Ba3CaMn4F16 (Cm)

The starting structure is that of Ba3SrMg4F16 (Cm), with Mg replaced by Mn, and Sr replaced by Ca.

Method
VASP relaxed the atoms and the lattice in PBE+U, with PBE PAW potentials (F, Ca_pv, Mn_pv, Ba_sv_GW), a 520 eV cutoff, Gaussian smearing of 0.05 eV, U = 3.9 eV on Mn d and 5×5×5 k-points along the computed cell's own vectors. r2SCAN was run once at that geometry, with no U, from the same starting spins. The spins are collinear and spin–orbit coupling is left out, so no moment has an orbital part. An atom's moment is the part within a sphere round it, so the atoms' moments needn't add up to the cell's. In a test, such moments on V to Ni lay typically 0.2 to 0.4 μB from measured ordered moments. In a test, a search of spin orders like the one below ended with antiparallel spins for three in four known antiferromagnets, and with parallel ones for seven in eight ferromagnets.

Computing times, on virtual CPUs of a shared Intel Xeon server
Method | k-points | Work | Runs | Total CPU time
PBE+U (VASP) | 5×5×5 | 1 cell of 24 atoms, relaxed | 8 | 14 h
r2SCAN (VASP) | 5×5×5 | 1 cell of 24 atoms, fixed geometry | 1 | 4.5 h
A total includes any relaxation, mostly from another method's geometry, and further runs for band edges, spin states, other properties or references, whose cells and meshes can differ.

The PBE+U formation energy is against the pure elements, each relaxed by the same method but with no U on Mn. It includes the fitted corrections of Wang et al. (2021) that the Materials Project uses: −0.462 eV for each F and −1.668 eV for each Mn. In a test on known compounds, such values lay typically 0.05 eV per atom from measured enthalpies, and over 0.18 in one case of ten. It doesn't show whether the crystal is stable against other compounds.

Structure
The crystal is monoclinic (Cm). Its 24-atom cell in fractional coordinates:
a, b, c = 4.222, 9.899, 10.107 Å; α, β, γ = 72.39°, 102.06°, 102.31°
F 0.1596 0.6194 0.6997
F 0.1711 0.1073 0.235
F 0.827 0.5247 0.1294
F 0.8264 0.0337 0.619
F 0.0367 0.2923 0.7812
F 0.0298 0.7974 0.2622
F 0.9559 0.9734 0.9384
F 0.9657 0.4846 0.4469
F 0.586 0.1778 0.9942
F 0.6052 0.7403 0.4702
F 0.3993 0.7498 0.0489
F 0.4211 0.2744 0.5677
F 0.1977 0.3827 0.0127
F 0.206 0.9178 0.4942
F 0.7924 0.7326 0.8522
F 0.8001 0.2339 0.3662
Ca 0.6899 0.9955 0.3843
Mn 0.085 0.1574 0.0126
Mn 0.0854 0.6935 0.4773
Mn 0.9118 0.7525 0.0711
Mn 0.922 0.2638 0.5801
Ba 0.3368 0.404 0.2696
Ba 0.3349 0.9 0.7698
Ba 0.6544 0.4663 0.8424

Spin moments in μB, in the same order of atoms:
PBE+U: 0.02 0.02 −0.02 −0.02 −0.01 0.00 0.00 0.00 0.04 0.04 −0.04 −0.04 0.02 0.02 −0.02 −0.02 0.00 4.68 4.67 −4.67 −4.67 0.00 0.00 0.00
r2SCAN: 0.03 0.03 −0.03 −0.03 −0.02 −0.01 0.00 0.00 0.06 0.05 −0.06 −0.06 0.03 0.02 −0.02 −0.02 0.00 4.62 4.61 −4.61 −4.61 0.00 0.00 0.00

Results
Property | Method and value
Net spin moment of the 24-atom cell | PBE+U gives 0.00 μB, r2SCAN gives 0.00 μB
Formation energy | PBE+U gives −3.568 eV/atom
Volume | PBE+U gives 16.19 Å³ per atom

In PBE+U the state given has antiparallel spins that cancel, and a gap at the computed k-points. Its spins started with sizes of 5 μB on Mn. The crystal was first relaxed from a start with parallel spins, and two other patterns of signs were then tried at that geometry. The lower lay 5 meV per atom of Mn below the first state, so it was relaxed in its turn and is the one given. The first had parallel spins, with a net moment of 20.00 μB for this cell. So small a difference leaves the true order open. The relaxation kept the symmetry of the atoms and their starting spins. Any distortions of under 0.02 Å were then averaged out.